Relaxed structures: ZnIn2Se4

In ZnIn2Se4, a fraction x of the Se atoms was replaced by S. Every composition used one cell of 7 atoms with 4 of these sites, and the atoms and the lattice relaxed.

ZnIn2Se4 (P-42m), relaxed in LDA (GPAW):
{"group": "P-42m", "cell": {"a": 5.662, "c": 5.547}, "sites": [["In", "2f", 0, 0.5, 0.5], ["Se", "4n", 0.2667, 0.2667, 0.2093], ["Zn", "1a", 0, 0, 0]]}

ZnIn2Se4 (P-42m), relaxed in vdW-DF-C09 (SIESTA):
{"group": "P-42m", "cell": {"a": 5.753, "c": 5.617}, "sites": [["In", "2f", 0, 0.5, 0.5], ["Se", "4n", 0.2693, 0.2693, 0.2066], ["Zn", "1a", 0, 0, 0]]}

ZnIn2Se3S (Cm), relaxed in HSE06 (VASP):
{"group": "Cm", "cell": {"a": 8.188, "b": 8.079, "c": 5.669, "beta": 90.87}, "sites": [["In", "4b", 0.2501, 0.2479, 0.4964], ["S", "2a", 0.2482, 0, 0.2354], ["Se", "2a", 0.2401, 0.5, 0.2127], ["Se", "4b", 0.0029, 0.2642, 0.778], ["Zn", "2a", 0.0056, 0, 0.003]]}

ZnIn2Se2S2 (Cmm2), relaxed in PBEsol (VASP):
{"group": "Cmm2", "cell": {"a": 7.878, "b": 8.104, "c": 5.475}, "sites": [["In", "4c", 0.25, 0.25, 0.4933], ["S", "4e", 0, 0.2507, 0.2168], ["Se", "4d", 0.227, 0.5, 0.7875], ["Zn", "2a", 0, 0, 0.0048]]}

ZnIn2Se2S2 (Cmm2), relaxed in LDA (GPAW):
{"group": "Cmm2", "cell": {"a": 7.775, "b": 7.986, "c": 5.386}, "sites": [["In", "4c", 0.25, 0.25, 0.4935], ["S", "4e", 0, 0.252, 0.2138], ["Se", "4d", 0.2256, 0.5, 0.7907], ["Zn", "2a", 0, 0, 0.0039]]}

ZnIn2Se2S2 (Cmm2), relaxed in r2SCAN (GPAW):
{"group": "Cmm2", "cell": {"a": 7.949, "b": 8.155, "c": 5.528}, "sites": [["In", "4c", 0.25, 0.25, 0.493], ["S", "4e", 0, 0.2475, 0.2222], ["Se", "4d", 0.2318, 0.5, 0.7823], ["Zn", "2a", 0, 0, 0.0049]]}

ZnIn2Se2S2 (Cmm2), relaxed in HSE06 (VASP):
{"group": "Cmm2", "cell": {"a": 7.955, "b": 8.172, "c": 5.579}, "sites": [["In", "4c", 0.25, 0.25, 0.493], ["S", "4e", 0, 0.2473, 0.2264], ["Se", "4d", 0.2319, 0.5, 0.7782], ["Zn", "2a", 0, 0, 0.0049]]}

ZnIn2Se2S2 (Cmm2), relaxed in vdW-DF-C09 (SIESTA):
{"group": "Cmm2", "cell": {"a": 7.909, "b": 8.092, "c": 5.441}, "sites": [["In", "4c", 0.25, 0.25, 0.4928], ["S", "4e", 0, 0.257, 0.2091], ["Se", "4d", 0.2237, 0.5, 0.7943], ["Zn", "2a", 0, 0, 0.0077]]}

ZnIn2SeS3 (Cm), relaxed in HSE06 (VASP):
{"group": "Cm", "cell": {"a": 7.912, "b": 8.028, "c": 5.531, "beta": 91.0}, "sites": [["In", "4b", 0.2506, 0.2481, 0.5033], ["S", "2a", 0.2554, 0, 0.2364], ["S", "4b", 0.0036, 0.2509, 0.7732], ["Se", "2a", 0.2313, 0.5, 0.2126], ["Zn", "2a", 0.0048, 0, 0.9981]]}

ZnIn2S4 (P-42m), relaxed in LDA (GPAW):
{"group": "P-42m", "cell": {"a": 5.448, "c": 5.277}, "sites": [["In", "2f", 0, 0.5, 0.5], ["S", "4n", 0.261, 0.261, 0.214], ["Zn", "1a", 0, 0, 0]]}

ZnIn2S4 (P-42m), relaxed in r2SCAN (GPAW):
{"group": "P-42m", "cell": {"a": 5.57, "c": 5.407}, "sites": [["In", "2f", 0, 0.5, 0.5], ["S", "4n", 0.2556, 0.2556, 0.2222], ["Zn", "1a", 0, 0, 0]]}

ZnIn2S4 (P-42m), relaxed in HSE06 (VASP):
{"group": "P-42m", "cell": {"a": 5.581, "c": 5.458}, "sites": [["In", "2f", 0, 0.5, 0.5], ["S", "4n", 0.2552, 0.2552, 0.2268], ["Zn", "1a", 0, 0, 0]]}
